Computed properties of Ta2WGeSi5 (C2)

The starting structure is that of TaSi2 (P6_222), with 1/6 of the Si replaced by Ge and 1/3 of the Ta replaced by W in one ordered arrangement.

r2SCAN: meta-GGA DFT (our DFT code), gave the structure
PBEsol: plane-wave DFT (our DFT code), relaxed for itself

Computing times, on virtual CPUs of a shared AMD EPYC server
Method | k-points | One run
r2SCAN (our DFT code) | 8×8×5 | 63 s on 1 CPU
PBEsol (our DFT code) | 8×8×5 | 68 s on 1 CPU
OFR2 (VASP) | 8×8×5 | not given
LAK (VASP) | 8×8×5 | not given
HSE06 (our DFT code) | 8×8×5 | 80 s on 6 CPUs
One run is the wall time to compute the 9-atom cell from scratch, at fixed geometry with those k-points, plus any analysis of its bands, orbitals and charges, which differs between methods.

The resistivity is only the part that phonons cause in a perfect, ordered crystal, by the Boltzmann equation with harmonic phonons and no thermal expansion. In tests, half of 74 compounds measured 1.1 to 2 times r2SCAN's value, or 1.2 to 2.1 times PBEsol's, in part from their defects. A quarter measured more, carbides often several times as much, and a few about a third less than was computed. Spin-orbit coupling is left out, and can matter with Ta or W: in tests with Ta, W, Re, Ir and Pt, leaving it out put the resistivity 4 to 36% low. The mean over directions is the inverse of the mean conductivity, and is near a polycrystal's value.

The crystal is monoclinic (C2). Its primitive cell in fractional coordinates:
a, b, c = 4.783, 4.783, 6.543 Å; α, β, γ = 89.93°, 89.93°, 120.56°
Si 0.1606 0.8394 0.5
Si 0.3175 0.1624 0.8306
Si 0.8376 0.6825 0.1694
Si 0.6813 0.8322 0.8356
Si 0.1678 0.3187 0.1644
Ge 0.8364 0.1636 0.5
Ta 0.4968 0.9979 0.162
Ta 0.0021 0.5032 0.838
W 0.4999 0.5001 0.5

At 0 K, r2SCAN finds no imaginary vibration in a supercell of 162 atoms.

Formation energy (eV/atom): r2SCAN gives −0.313, PBEsol gives −0.448
Volume per atom (Å³): r2SCAN gives 14.32, PBEsol gives 14.22
Resistivity from phonons at 300 K (mean over directions), in μΩ cm: r2SCAN gives 35.8, PBEsol gives 35.8
Bulk modulus (GPa): PBEsol gives 202

It has no band gap in r2SCAN, and the states at the Fermi level are mainly Ta d and W d. It has none in HSE06 either.